Relaxed structures: GeCu2O4

In GeCu2O4, one Cu atom in 8 was replaced by Al, Cr or In. All runs used one cell of 28 atoms, in which the atoms and the lattice relaxed.

GeCu2O4 (I41/amd), spin-polarized, relaxed in r2SCAN:
{"group": "I4_1/amd", "origin": 2, "cell": {"a": 5.571, "c": 9.773}, "sites": [["Cu", "8d", 0, 0, 0.5], ["Ge", "4a", 0, 0.25, 0.875], ["O", "16h", 0, 0.0111, 0.2284]]}

GeCu2O4 (started in I41/amd), spin-polarized, relaxed in revPBE0:
{"group": "C2/c", "cell": {"a": 7.865, "b": 7.868, "c": 6.475, "beta": 127.37}, "sites": [["Cu", "4a", 0, 0, 0], ["Cu", "4d", 0.25, 0.25, 0.5], ["Ge", "4e", 0, 0.375, 0.75], ["O", "8f", 0.0321, 0.2444, 0.5532], ["O", "8f", 0.2287, 0.4944, 0.4462]]}

Al substituting for Cu in GeCu2O4 (I41/amd), 1 in 8, spin-polarized, relaxed in r2SCAN:
28
Lattice="2.7854 2.6762 4.5054 -2.8226 -2.9638 4.6847 5.6023 -5.6343 0.1382" pbc="T T T"
Al 2.796 -4.262 1.258
O 1.493 -2.948 1.37
O 4.113 -2.915 1.427
Ge 5.581 -2.914 2.462
O 0.011 -1.482 3.349
O 5.579 -4.392 3.422
O 2.803 -4.346 3.398
Cu 1.387 -0.107 3.441
O 2.764 1.268 3.533
Cu 4.196 -5.779 3.587
Cu 1.385 -5.744 3.6
O 2.798 -1.457 3.598
O 5.574 -1.502 3.623
O 2.777 -7.092 3.833
Ge 2.796 -2.934 4.559
Ge 2.771 -8.545 4.839
O 1.383 -3.025 5.604
O 4.264 -2.933 5.594
O -1.37 -2.976 5.691
O 6.884 -2.9 5.65
Cu -0.024 -1.589 5.784
Cu -0.017 -4.405 5.85
Cu 5.571 -4.407 5.855
O 1.322 -0.202 5.876
O 4.171 -5.788 6.101
Ge 2.784 -0.267 6.867
O 2.777 -1.72 7.872
Cu 1.359 -3.033 8.118

Al substituting for Cu in GeCu2O4 (I41/amd), 1 in 8, spin-polarized, relaxed in PBEsol (doubtful: it relaxed to a cell whose proportions differ from the given one's by over 8%):
28
Lattice="2.7863 2.672 4.515 -2.8232 -2.9686 4.7001 5.6038 -5.6349 0.1443" pbc="T T T"
Al 2.797 -4.264 1.265
O 1.499 -2.941 1.378
O 4.114 -2.911 1.435
Ge 5.591 -2.918 2.477
O 2.802 -4.363 3.4
O 5.58 -4.414 3.434
O 0.009 -1.469 3.362
Cu 1.388 -0.111 3.451
O 2.766 1.248 3.539
Cu 4.192 -5.784 3.602
Cu 1.385 -5.748 3.615
O 5.578 -1.493 3.645
O 2.799 -1.442 3.611
O 2.778 -7.081 3.858
Ge 2.789 -2.938 4.569
Ge 2.778 -8.553 4.86
O 1.36 -3.031 5.615
O 4.265 -2.945 5.61
O -1.349 -2.988 5.706
O 6.881 -2.915 5.667
Cu -0.024 -1.595 5.801
Cu -0.016 -4.425 5.871
Cu 5.572 -4.4 5.875
O 1.301 -0.201 5.896
O 4.197 -5.794 6.13
Ge 2.778 -0.272 6.886
O 2.779 -1.744 7.888
Cu 1.364 -3.041 8.144

Al substituting for Cu in GeCu2O4 (I41/amd), 1 in 8, spin-polarized, relaxed in HSE06:
28
Lattice="2.7891 2.6834 4.5188 -2.8317 -2.9597 4.6947 5.6026 -5.625 0.1286" pbc="T T T"
Al 2.794 -4.256 1.254
O 1.487 -2.952 1.368
O 4.114 -2.913 1.433
Ge 5.583 -2.913 2.46
O 0.011 -1.482 3.343
O 5.582 -4.385 3.426
O 2.798 -4.328 3.415
Cu 1.387 -0.101 3.449
Cu 4.192 -5.765 3.579
Cu 1.378 -5.735 3.601
O 5.578 -1.5 3.612
O 2.794 -1.443 3.601
O 2.763 1.279 3.555
O 2.768 -7.078 3.834
Ge 2.793 -2.915 4.567
Ge 2.756 -8.526 4.84
O 1.385 -3.008 5.608
O 4.263 -2.914 5.594
O -1.387 -2.962 5.695
O 6.89 -2.876 5.659
Cu -0.029 -1.581 5.796
Cu -0.026 -4.391 5.861
Cu 5.571 -4.397 5.861
O 1.329 -0.2 5.898
O 4.16 -5.78 6.114
Ge 2.789 -0.261 6.882
O 2.776 -1.71 7.888
Cu 1.353 -3.022 8.143

Cr substituting for Cu in GeCu2O4 (I41/amd), 1 in 8, spin-polarized, relaxed in r2SCAN:
28
Lattice="2.8095 2.7132 4.5079 -2.8416 -2.9322 4.6475 5.6632 -5.6575 0.1041" pbc="T T T"
Cr 2.829 -4.269 1.227
O 1.454 -2.883 1.347
O 4.213 -2.859 1.411
Ge 5.665 -2.911 2.451
O 2.829 -4.331 3.344
O 0.001 -1.453 3.345
O 5.645 -4.399 3.397
Cu 1.402 -0.084 3.429
Cu 4.242 -5.77 3.534
O 2.803 1.286 3.513
Cu 1.408 -5.735 3.551
O 5.639 -1.493 3.618
O 2.823 -1.426 3.565
O 2.818 -7.078 3.77
Ge 2.803 -2.914 4.511
Ge 2.839 -8.554 4.75
O 1.385 -2.988 5.549
O 4.254 -2.966 5.551
O -1.361 -2.94 5.636
O 7.014 -2.942 5.615
Cu -0.008 -4.369 5.806
Cu 5.634 -4.388 5.803
Cu -0.019 -1.55 5.753
O 1.323 -0.16 5.869
O 4.241 -5.769 6.06
Ge 2.787 -0.202 6.86
O 2.808 -1.679 7.839
Cu 1.384 -2.987 8.075

Cr substituting for Cu in GeCu2O4 (I41/amd), 1 in 8, spin-polarized, relaxed in PBEsol (doubtful: it relaxed to a cell whose proportions differ from the given one's by over 8%):
28
Lattice="2.8087 2.7033 4.5034 -2.8464 -2.9378 4.6561 5.6642 -5.6501 0.1104" pbc="T T T"
Cr 2.829 -4.266 1.233
Cu 2.833 -1.46 1.159
O 1.461 -2.89 1.354
O 4.209 -2.866 1.419
Ge 5.673 -2.914 2.466
O 2.824 -4.346 3.32
O 5.645 -4.418 3.413
O -0.001 -1.44 3.353
Cu 1.401 -0.089 3.43
Cu 4.235 -5.768 3.541
O 2.803 1.262 3.506
Cu 1.405 -5.735 3.561
O 5.641 -1.482 3.649
O 2.82 -1.41 3.557
O 2.815 -7.057 3.782
Ge 2.793 -2.914 4.503
Ge 2.84 -8.549 4.761
O 1.362 -3 5.548
O -1.345 -2.953 5.64
O 4.257 -2.962 5.55
O 7.004 -2.938 5.615
Cu 5.633 -4.368 5.811
Cu -0.022 -1.558 5.758
O 1.3 -0.163 5.875
O 4.257 -5.766 6.078
Ge 2.779 -0.217 6.865
O 2.804 -1.709 7.844
Cu 1.384 -2.998 8.085

In substituting for Cu in GeCu2O4 (I41/amd), 1 in 8, spin-polarized, relaxed in r2SCAN:
28
Lattice="2.8301 2.7748 4.6737 -2.8341 -2.9075 4.7484 5.6767 -5.6949 0.0706" pbc="T T T"
In 2.839 -4.286 1.231
O 1.411 -2.771 1.381
O 4.284 -2.755 1.425
Ge 5.716 -2.891 2.473
O 5.665 -4.385 3.42
O -0.001 -1.413 3.427
Cu 1.416 -0.051 3.533
Cu 1.422 -5.74 3.605
O 2.838 -4.347 3.559
O 5.67 -1.451 3.577
O 2.834 1.311 3.638
Cu 4.26 -5.774 3.651
O 2.843 -1.412 3.716
O 2.83 -7.109 3.853
Ge -2.79 -2.919 4.726
Ge 2.793 -2.906 4.663
O 4.225 -3.042 5.711
O -1.343 -2.898 5.739
O 1.366 -2.914 5.697
O 7.098 -3.026 5.755
Cu 5.67 -4.415 5.928
Cu -0.001 -1.505 5.907
Cu 0.005 -4.29 5.957
O 1.341 -0.112 6.075
O 4.309 -5.791 6.188
Ge 2.789 -0.091 7.088
O 2.845 -1.596 8.031
Cu 1.415 -2.931 8.234

In substituting for Cu in GeCu2O4 (I41/amd), 1 in 8, spin-polarized, relaxed in PBEsol (doubtful: it relaxed to a cell whose proportions differ from the given one's by over 8%):
28
Lattice="2.8264 2.7741 4.7002 -2.8346 -2.9079 4.7786 5.67 -5.691 0.0692" pbc="T T T"
In 2.835 -4.284 1.238
O 1.416 -2.758 1.393
O 4.273 -2.741 1.435
Ge -0.046 -2.864 2.433
Ge 5.714 -2.887 2.491
O 5.657 -4.403 3.429
O -0.003 -1.395 3.447
Cu 1.418 -5.738 3.627
O 2.833 -4.362 3.576
Cu 1.413 -0.051 3.553
Cu 4.25 -5.771 3.668
O 2.839 -1.391 3.747
O 2.83 1.292 3.66
O 2.823 -7.084 3.889
Ge 2.783 -2.906 4.685
Ge -2.788 -2.921 4.752
O 4.224 -3.053 5.741
O 1.341 -2.914 5.721
O 7.081 -3.036 5.783
O -1.325 -2.9 5.764
Cu 5.66 -4.405 5.946
Cu -0.004 -1.505 5.943
Cu 0.002 -4.297 6.008
O 1.317 -0.11 6.121
O 4.321 -5.787 6.234
O 2.839 -1.617 8.065
Cu 1.412 -2.931 8.287
O 2.83 -4.34 8.379

In substituting for Cu in GeCu2O4 (I41/amd), 1 in 8, spin-polarized, relaxed in HSE06:
28
Lattice="2.8247 2.7873 4.7138 -2.8361 -2.8936 4.7776 5.6767 -5.6969 0.0507" pbc="T T T"
In 2.839 -4.284 1.226
O 1.414 -2.769 1.388
O 4.278 -2.755 1.433
Ge -0.039 -2.858 2.424
Ge 5.716 -2.88 2.479
O 5.664 -4.373 3.425
O -0.003 -1.409 3.44
Cu 4.26 -5.765 3.647
Cu 1.421 -5.731 3.615
O 2.829 -4.34 3.578
Cu 1.413 -0.042 3.558
O 2.838 -1.408 3.741
O 2.829 1.325 3.676
O 2.827 -7.102 3.858
Ge 2.786 -2.9 4.687
Ge -2.796 -2.907 4.755
O 4.225 -3.025 5.733
O 1.361 -2.901 5.725
O 7.089 -3.012 5.778
O -1.35 -2.883 5.77
Cu -0.005 -1.489 5.946
Cu 5.666 -4.404 5.959
Cu 0 -4.27 5.984
O 1.34 -0.094 6.123
O 4.306 -5.773 6.219
O 2.839 -1.572 8.086
Cu 1.407 -2.909 8.297
O 2.837 -4.334 8.365
